Relaxed structures: Cd3Zn2S3Se2

Shear strain was applied to Cd3Zn2S3Se2 between [001] and [010]. The strain is the decrease of the right angle between them, in hundredths of a radian. Indices refer to the conventional cell of the ordered crystal (Cm). Only the atoms relaxed in the strained cells.

Cd3Zn2S3Se2 (Cm), relaxed in PBEsol (VASP):
{"group": "Cm", "cell": {"a": 13.487, "b": 4.047, "c": 9.943, "beta": 119.32}, "sites": [["Cd", "2a", 0.0102, 0, 0.0101], ["Cd", "2a", 0.098, 0.5, 0.4011], ["Cd", "2a", 0.3917, 0, 0.5804], ["S", "2a", 0.2134, 0, 0.0607], ["S", "2a", 0.2919, 0.5, 0.4197], ["S", "2a", 0.4895, 0.5, 0.2495], ["Se", "2a", 0.1104, 0.5, 0.673], ["Se", "2a", 0.3914, 0, 0.8437], ["Zn", "2a", 0.2033, 0, 0.8207], ["Zn", "2a", 0.3002, 0.5, 0.1912]]}

Cd3Zn2S3Se2 (Cm), +1.12% shear strain between [001] and [010], relaxed in PBEsol (VASP):
10
Lattice="-0.0227 -4.0466 0 -3.2913 2.0048 -5.8792 6.652 2.0605 -5.8803" pbc="T T T"
Se 2.512 2.044 -10.483
Zn 3.526 2.047 -8.27
Se 2.66 0.024 -7.178
Cd 0.037 -0.007 -7.032
S -0.764 -2.026 -5.756
Cd 3.184 0.006 -4.606
Zn -0.093 -2.026 -3.53
S 2.233 -2.013 -3.433
S -0.806 -0.001 -2.509
Cd 0.033 -0.001 -0.12

Cd3Zn2S3Se2 (Cm), +2.25% shear strain between [001] and [010], relaxed in PBEsol (VASP):
10
Lattice="-0.0455 -4.0466 0 -3.2799 1.9861 -5.8792 6.6635 2.098 -5.8803" pbc="T T T"
Se 2.524 2.065 -10.483
Zn 3.538 2.069 -8.27
Se 2.66 0.047 -7.178
Cd 0.037 -0.013 -7.032
S -0.775 -2.028 -5.756
Cd 3.184 0.013 -4.607
Zn -0.104 -2.029 -3.53
S 2.222 -2.001 -3.433
S -0.806 -0.002 -2.509
Cd 0.033 -0.003 -0.12

Cd3Zn2S3Se2 (Cm), +3.38% shear strain between [001] and [010], relaxed in PBEsol (VASP):
10
Lattice="-0.0684 -4.0466 0 -3.2685 1.9675 -5.8792 6.6749 2.1355 -5.8803" pbc="T T T"
Se 2.535 2.087 -10.483
Zn 3.549 2.091 -8.271
Se 2.659 0.071 -7.178
Cd 0.037 -0.02 -7.032
S -0.787 -2.03 -5.755
Cd 3.184 0.019 -4.607
Zn -0.115 -2.031 -3.53
S 2.211 -1.99 -3.434
S -0.806 -0.003 -2.509
Cd 0.033 -0.004 -0.119
